Relaxed structures: Au2AgIn

In Au2AgIn, every Ag atom was replaced by Ni, Cu or Pd. Each began in the structure of Au2AgIn, and the atoms and the lattice relaxed within its symmetry.

Au2AgIn (Pmm2), relaxed in PBEsol (Quantum ESPRESSO):
{"group": "Pmm2", "cell": {"a": 3.272, "b": 4.609, "c": 4.758}, "sites": [["Ag", "1a", 0, 0, 0.8058], ["Au", "1c", 0.5, 0, 0.3087], ["Au", "1d", 0.5, 0.5, 0.6911], ["In", "1b", 0, 0.5, 0.1944]]}

Au2CuIn (Pmm2), held on the lattice of Au2AgIn, relaxed in PBEsol (Quantum ESPRESSO):
{"group": "Pmm2", "cell": {"a": 3.268, "b": 4.611, "c": 4.761}, "sites": [["Au", "1c", 0.5, 0, 0.3169], ["Au", "1d", 0.5, 0.5, 0.6967], ["Cu", "1a", 0, 0, 0.7995], ["In", "1b", 0, 0.5, 0.1869]]}
